Relaxed structures: AgCuAs2S2

Biaxial strain was applied to AgCuAs2S2 in the (001) plane. Positive strain is tensile. Indices refer to the conventional cell of the ordered crystal (Pmn21). The atoms and the rest of the lattice relaxed, so that the only stress is the imposed one.

AgCuAs2S2 (Pmn21), -0.5% biaxial strain in the (001) plane, relaxed in PBE:
{"group": "Pmn2_1", "cell": {"a": 3.867, "b": 11.819, "c": 5.726}, "sites": [["Ag", "2a", 0, 0.4143, 0.4226], ["As", "2a", 0, 0.245, 0.1369], ["As", "2a", 0, 0.7785, 0.3477], ["Cu", "2a", 0, 0.9293, 0.0548], ["S", "2a", 0, 0.0744, 0.3294], ["S", "2a", 0, 0.6005, 0.2086]]}

AgCuAs2S2 (Pmn21), +0.5% biaxial strain in the (001) plane, relaxed in PBE:
{"group": "Pmn2_1", "cell": {"a": 3.906, "b": 11.938, "c": 5.658}, "sites": [["Ag", "2a", 0, 0.4147, 0.4224], ["As", "2a", 0, 0.2442, 0.1376], ["As", "2a", 0, 0.778, 0.3468], ["Cu", "2a", 0, 0.9295, 0.0546], ["S", "2a", 0, 0.0745, 0.3303], ["S", "2a", 0, 0.601, 0.2083]]}

AgCuAs2S2 (Pmn21), +1% biaxial strain in the (001) plane, relaxed in PBE:
{"group": "Pmn2_1", "cell": {"a": 3.925, "b": 11.997, "c": 5.624}, "sites": [["Ag", "2a", 0, 0.4149, 0.4224], ["As", "2a", 0, 0.2439, 0.138], ["As", "2a", 0, 0.7777, 0.3463], ["Cu", "2a", 0, 0.9295, 0.0545], ["S", "2a", 0, 0.0746, 0.3306], ["S", "2a", 0, 0.6013, 0.2082]]}

AgCuAs2S2 (Pmn21), +1% biaxial strain in the (001) plane, other dimensions held, relaxed in PBE:
{"group": "Pmn2_1", "cell": {"a": 3.925, "b": 11.997, "c": 5.692}, "sites": [["Ag", "2a", 0, 0.4147, 0.4227], ["As", "2a", 0, 0.2439, 0.1375], ["As", "2a", 0, 0.7775, 0.347], ["Cu", "2a", 0, 0.9295, 0.0548], ["S", "2a", 0, 0.0747, 0.3299], ["S", "2a", 0, 0.6013, 0.208]]}
